Crystal record: Sm9Mo4Fe (P63/mmc)

The starting structure is that of Zr9Mo4Co (P63/mmc), with Zr replaced by Sm, and Co replaced by Fe.

Method
VASP relaxed the atoms and the lattice in PBE, with PBE PAW potentials (Fe_pv, Mo_pv, Sm_3), a 520 eV cutoff, Gaussian smearing of 0.1 eV and 3×3×3 k-points along the computed cell's own vectors. The spins are collinear and spin–orbit coupling is left out, so no moment has an orbital part. An atom's moment is the part within a sphere round it, so the atoms' moments needn't add up to the cell's. In a test, such moments on V to Ni lay typically 0.2 to 0.4 μB from measured ordered moments. In a test, a search of spin orders like the one below ended with antiparallel spins for three in four known antiferromagnets, and with parallel ones for seven in eight ferromagnets.

Computing times, on virtual CPUs of a shared server
Method | k-points | Work | Runs | Total CPU time
PBE (VASP) | 3×3×3 | 1 cell of 28 atoms, relaxed | 5 | 5.8 h
A total includes any relaxation, mostly from another method's geometry, and further runs for band edges, spin states, other properties or references, whose cells and meshes can differ.

A machine-learned potential finds that the relaxed structure, once disturbed, distorts and gains about 19 meV per atom or more. The 4f electrons of Sm are frozen in the core, as in Sm³⁺, so no computed moment includes theirs. By Hund's rules the free ion has 0.71 μB, from spin and orbit together, and a crystal's field can lower that. The PBE formation energy is against the pure elements, each relaxed by the same method, and has no fitted corrections. In a test on known compounds, such values lay typically 0.05 eV per atom from measured enthalpies, and over 0.18 in one case of ten.

Structure
The crystal is hexagonal (P63/mmc). Its 28-atom cell in JSON:
{"lattice_angstrom": [[9.5766, 0.0, 0.0], [-4.7883, 8.2936, 0.0], [0.0, 0.0, 8.9172]], "species": ["Fe", "Fe", "Mo", "Mo", "Mo", "Mo", "Mo", "Mo", "Mo", "Mo", "Sm", "Sm", "Sm", "Sm", "Sm", "Sm", "Sm", "Sm", "Sm", "Sm", "Sm", "Sm", "Sm", "Sm", "Sm", "Sm", "Sm", "Sm"], "fractional": [[0.6667, 0.3333, 0.75], [0.3333, 0.6667, 0.25], [0.0, 0.0, 0.5], [0.0, 0.0, 0.0], [0.8029, 0.9014, 0.75], [0.1971, 0.0986, 0.25], [0.0986, 0.9014, 0.75], [0.0986, 0.1971, 0.75], [0.9014, 0.8029, 0.25], [0.9014, 0.0986, 0.25], [0.0755, 0.5377, 0.75], [0.9245, 0.4623, 0.25], [0.4623, 0.5377, 0.75], [0.4623, 0.9245, 0.75], [0.5377, 0.0755, 0.25], [0.5377, 0.4623, 0.25], [0.3916, 0.1958, 0.5579], [0.6084, 0.8042, 0.0579], [0.8042, 0.1958, 0.5579], [0.8042, 0.6084, 0.5579], [0.1958, 0.3916, 0.0579], [0.1958, 0.8042, 0.0579], [0.6084, 0.8042, 0.4421], [0.1958, 0.3916, 0.4421], [0.1958, 0.8042, 0.4421], [0.8042, 0.1958, 0.9421], [0.8042, 0.6084, 0.9421], [0.3916, 0.1958, 0.9421]]}

Spin moments in μB, without the 4f electrons of Sm, in the same order of atoms:
PBE: 1.59 1.59 0.01 0.01 0.12 0.12 0.12 0.12 0.12 0.12 0.00 0.00 0.00 0.00 0.00 0.00 −0.04 −0.04 −0.04 −0.04 −0.04 −0.04 −0.04 −0.04 −0.04 −0.04 −0.04 −0.04

Results
Net spin moment of the 28-atom cell, without the 4f electrons of Sm: PBE gives 3.38 μB
Formation energy: PBE gives 0.222 eV/atom
Volume: PBE gives 25.29 Å³ per atom

In PBE the state given has parallel spins, and no gap or one of under 0.1 eV. Its spins started with sizes of 3 μB on Fe. The crystal was first relaxed from a start with parallel spins, and one other pattern of signs was then tried at that geometry. The first state is the one given. The other had antiparallel spins that cancel, and lay 25 meV per atom of Fe above it. An order that wasn't tried may lie lower. The relaxation kept the symmetry of the atoms and their starting spins. Any distortions of under 0.02 Å were then averaged out.

As the formation energy is positive, the crystal is unstable against its elements in this method.